Relaxed structures: Yb4As3

One point defect at a time was put into Yb4As3: As vacancy; Xe interstitial. The perfect cell has 28 atoms. Its lattice was held, and the atoms relaxed.

A neutral As vacancy in Yb4As3 (I-43d), 28-atom cell, relaxed in r2SCAN (VASP):
{"group": "P-4", "cell": {"a": 8.768, "c": 8.768}, "sites": [["As", "1c", 0.5, 0.5, 0], ["As", "2g", 0, 0.5, 0.2362], ["As", "4h", 0.1232, 0.2406, 0.853], ["As", "4h", 0.243, 0.6377, 0.62], ["Yb", "4h", 0.0809, 0.3411, 0.5427], ["Yb", "4h", 0.0811, 0.1882, 0.1721], ["Yb", "4h", 0.1794, 0.5615, 0.9397], ["Yb", "4h", 0.3194, 0.5715, 0.3011]]}

A neutral As vacancy in Yb4As3 (I-43d), 28-atom cell, relaxed in PBEsol (VASP):
{"group": "P-4", "cell": {"a": 8.689, "c": 8.689}, "sites": [["As", "1c", 0.5, 0.5, 0], ["As", "2g", 0, 0.5, 0.2376], ["As", "4h", 0.1234, 0.241, 0.854], ["As", "4h", 0.2437, 0.6353, 0.621], ["Yb", "4h", 0.0799, 0.3387, 0.542], ["Yb", "4h", 0.0818, 0.1873, 0.1738], ["Yb", "4h", 0.1786, 0.5628, 0.9415], ["Yb", "4h", 0.3209, 0.5724, 0.3015]]}

A neutral Xe interstitial in Yb4As3 (I-43d), 28-atom cell, relaxed in r2SCAN (VASP):
{"group": "R3", "cell": {"a": 12.4, "c": 15.187}, "sites": [["As", "9b", 0.1345, 0.7144, 0.9352], ["As", "9b", 0.1583, 0.456, 0.6993], ["As", "9b", 0.1606, 0.442, 0.2098], ["As", "9b", 0.161, 0.7074, 0.4561], ["Xe", "3a", 0, 0, 0.3164], ["Yb", "3a", 0, 0, 0.132], ["Yb", "3a", 0, 0, 0.4936], ["Yb", "3a", 0, 0, 0.6938], ["Yb", "3a", 0, 0, 0.9209], ["Yb", "9b", 0.0463, 0.5981, 0.7642], ["Yb", "9b", 0.0518, 0.4453, 0.5139], ["Yb", "9b", 0.0521, 0.587, 0.2731], ["Yb", "9b", 0.055, 0.4575, 0.0216]]}

A neutral Xe interstitial in Yb4As3 (I-43d), 28-atom cell, relaxed in PBEsol (VASP):
{"group": "R3", "cell": {"a": 12.288, "c": 15.05}, "sites": [["As", "9b", 0.1344, 0.7145, 0.9349], ["As", "9b", 0.1577, 0.4556, 0.699], ["As", "9b", 0.1605, 0.7077, 0.4561], ["As", "9b", 0.1607, 0.4405, 0.2108], ["Xe", "3a", 0, 0, 0.3156], ["Yb", "3a", 0, 0, 0.1321], ["Yb", "3a", 0, 0, 0.493], ["Yb", "3a", 0, 0, 0.6929], ["Yb", "3a", 0, 0, 0.9207], ["Yb", "9b", 0.0466, 0.5989, 0.7638], ["Yb", "9b", 0.0523, 0.4453, 0.5135], ["Yb", "9b", 0.0534, 0.5877, 0.2733], ["Yb", "9b", 0.0578, 0.4589, 0.0227]]}
